Relaxed structures: SnGe3Se4

In SnGe3Se4, every Se atom was replaced by O, S or Te. Each began in the structure of SnGe3Se4, and the atoms and the lattice relaxed within its symmetry.

SnGe3O4 (Pm), relaxed in rev-vdW-DF2 (VASP):
{"group": "Pm", "cell": {"a": 4.638, "b": 3.145, "c": 9.179, "beta": 90.7}, "sites": [["Ge", "1a", 0.7213, 0, 0.6314], ["Ge", "1b", 0.2259, 0.5, 0.8588], ["Ge", "1b", 0.2676, 0.5, 0.3683], ["O", "1a", 0.1497, 0, 0.248], ["O", "1a", 0.3787, 0, 0.7515], ["O", "1b", 0.6293, 0.5, 0.2717], ["O", "1b", 0.8781, 0.5, 0.7424], ["Sn", "1a", 0.7492, 0, 0.1279]]}

SnGe3Te4 (Pm), relaxed in rev-vdW-DF2 (VASP):
{"group": "Pm", "cell": {"a": 4.577, "b": 4.266, "c": 11.911, "beta": 91.08}, "sites": [["Ge", "1a", 0.6129, 0, 0.3738], ["Ge", "1b", 0.0994, 0.5, 0.1289], ["Ge", "1b", 0.3896, 0.5, 0.6237], ["Sn", "1a", 0.926, 0, 0.8858], ["Te", "1a", 0.5047, 0, 0.1414], ["Te", "1a", 0.9797, 0, 0.6337], ["Te", "1b", 0.0164, 0.5, 0.3582], ["Te", "1b", 0.4713, 0.5, 0.8544]]}

SnGe3S4 (Pm), held on the lattice of SnGe3Se4, relaxed in rev-vdW-DF2 (VASP):
{"group": "Pm", "cell": {"a": 4.415, "b": 3.964, "c": 11.219, "beta": 90.46}, "sites": [["Ge", "1a", 0.6363, 0, 0.3693], ["Ge", "1b", 0.1307, 0.5, 0.1381], ["Ge", "1b", 0.3688, 0.5, 0.6273], ["S", "1a", 0.0114, 0, 0.645], ["S", "1a", 0.4883, 0, 0.1582], ["S", "1b", 0.4829, 0.5, 0.8402], ["S", "1b", 0.9936, 0.5, 0.3464], ["Sn", "1a", 0.888, 0, 0.8755]]}
